Relaxed structures: Zr2VN3

Films of Zr2VN3 with (010) faces were cut to different thicknesses. Each has the bulk's composition, and bare surfaces. The in-plane lattice was held at the bulk's, and all atoms relaxed.

The (010) surface of Zr2VN3 (Immm), 4.5 Å film, spin-polarized, relaxed in PBEsol (VASP):
12
Lattice="9.3372 0 0 0 3.1279 0 0 0 15.2323" pbc="T T F"
N 4.669 1.564 6.287
Zr 3.073 0 6.509
Zr 6.264 0 6.509
N 1.446 1.564 6.575
N 7.892 1.564 6.575
V 0 0 6.828
V 4.669 1.564 8.405
N 3.223 0 8.658
N 6.114 0 8.658
Zr 1.595 1.564 8.723
Zr 7.742 1.564 8.723
N 0 0 8.945

The (010) surface of Zr2VN3 (Immm), 6.7 Å film, spin-polarized, relaxed in PBEsol (VASP):
18
Lattice="9.3372 0 0 0 3.1279 0 0 0 17.4647" pbc="T T F"
N 4.669 1.564 6.426
N 1.449 1.564 6.462
N 7.888 1.564 6.462
Zr 3.079 0 6.606
Zr 6.258 0 6.606
V 0 0 6.808
N 0 0 8.732
N 3.196 0 8.732
N 6.142 0 8.732
Zr 1.558 1.564 8.732
V 4.669 1.564 8.732
Zr 7.779 1.564 8.732
V 0 0 10.657
Zr 3.079 0 10.858
Zr 6.258 0 10.858
N 1.449 1.564 11.003
N 4.669 1.564 11.039
N 7.888 1.564 11.003

The (010) surface of Zr2VN3 (Immm), 8.9 Å film, spin-polarized, relaxed in PBEsol (VASP):
24
Lattice="9.3372 0 0 0 3.1279 0 0 0 19.697" pbc="T T F"
N 4.669 1.564 6.439
N 1.441 1.564 6.498
N 7.897 1.564 6.498
Zr 3.055 0 6.571
Zr 6.282 0 6.571
V 0 0 6.817
N 3.188 0 8.676
N 6.15 0 8.676
V 4.669 1.564 8.669
Zr 1.532 1.564 8.768
Zr 7.806 1.564 8.768
N 0 0 8.858
N 4.669 1.564 10.839
Zr 3.137 0 10.929
Zr 6.2 0 10.929
V 0 0 11.028
N 1.481 1.564 11.021
N 7.856 1.564 11.021
V 4.669 1.564 12.88
Zr 1.613 1.564 13.126
Zr 7.724 1.564 13.126
N 3.228 0 13.199
N 6.109 0 13.199
N 0 0 13.258
